Zr2CoPd3Ge3 (Amm2)

This crystal was modelled from Ti2CoPd3Ge3 (Amm2; itself made from TiPdGe by substitution) by replacing Ti by Zr.

How was it computed?
Structure relaxed by PBEsol in our DFT code. Relaxed separately: the hybrid HSE06 (our DFT code) and the machine-learned potential SevenNet-l3i5.

Computing times, on virtual CPUs of a shared AMD EPYC server
Method | k-points | One run
PBEsol (our DFT code) | 9×6×6 | 91 s on 1 CPU
r2SCAN (VASP) | 9×6×6 | not given
HSE06 (our DFT code) | 9×6×6 | 2.2 min on 8 CPUs
SevenNet-l3i5 | n/a | under 1 s on 1 CPU
PBEsol+DMFT (w2dynamics) | 8×6×6 | not given
One run is the wall time to compute the 9-atom cell from scratch, at fixed geometry with those k-points, plus any analysis of its bands, orbitals and charges, which differs between methods. DMFT's k-points and times are for primitive cells, which can have fewer atoms, and one run covers its bands and all the iterations of its loop.

A machine-learned potential finds that this structure, once disturbed, distorts and gains at least 19 meV per atom. The properties listed below are for a state with no moment on Co. HSE06 tends to make a metal's bands too wide and its moments too large, so a GGA is often nearer to measurement. The density of states is a broadened average over interpolated bands, and can be 20% or more from the value at the Fermi level itself.

Where are the atoms?
The crystal is orthorhombic (Amm2). Its primitive cell in extended XYZ format, in Å:
9
Lattice="3.969 0 0 0 5.289 3.3727 0 -5.289 3.3727" pbc="T T T"
Zr 0 -2.093 5.225
Zr 0 2.093 5.225
Co 0 0 3.197
Ge 1.985 1.481 3.143
Ge 0 0 0.71
Ge 1.985 -1.481 3.143
Pd 1.985 0 5.119
Pd 1.985 -3.819 3.982
Pd 1.985 3.819 3.982

What does the calculation predict?
Property | Method and value
Formation energy (eV/atom) | PBEsol gives −0.658, HSE06 gives −0.638, SevenNet-l3i5 gives −0.642
Volume per atom (Å³) | PBEsol gives 15.73, HSE06 gives 15.93, SevenNet-l3i5 gives 16.47
Bulk modulus (GPa) | SevenNet-l3i5 gives 150
Density of states at E_F (states/eV per atom) | PBEsol gives 0.65, HSE06 gives 0.47

It has no band gap in PBEsol, and the states at the Fermi level are mainly Zr d and Co d. It has none in HSE06 either. Dynamical mean-field theory (PBEsol+DMFT in w2dynamics; U = 7.3 eV and J = 0.88 eV on Co d; U = 5.1 eV and J = 0.7 eV on Pd d) describes the paramagnet at 600 K. Such results depend on U and J. The paramagnet is a Fermi liquid. It has a mass enhancement of 1.2 and no large unscreened d moment.

What is known of its stability?
At 0 K, SevenNet-l3i5 finds it unstable, with imaginary vibration in a supercell of 72 atoms (down to 25i cm⁻¹).